Relaxed structures: NiSi2

Films of NiSi2 with (110) faces were cut to different thicknesses. Each has the bulk's composition, and bare surfaces. The in-plane lattice was held at the bulk's, and all atoms relaxed.

The (110) surface of NiSi2 (Fm-3m), 11.5 Å film, relaxed in PBEsol (VASP):
18
Lattice="3.8119 0 0 0 5.3909 0 0 0 22.5472" pbc="T T F"
Si 0 1.266 6.499
Ni 1.906 2.695 6.54
Si 0 4.125 6.499
Si 1.906 1.348 8.351
Si 1.906 4.042 8.351
Ni 0 0 8.533
Ni 1.906 2.695 10.272
Si 0 1.355 10.355
Si 0 4.036 10.355
Si 1.906 1.341 12.193
Si 1.906 4.05 12.193
Ni 0 0 12.275
Ni 1.906 2.695 14.014
Si 0 1.347 14.196
Si 0 4.044 14.196
Ni 0 0 16.007
Si 1.906 1.429 16.048
Si 1.906 3.962 16.048
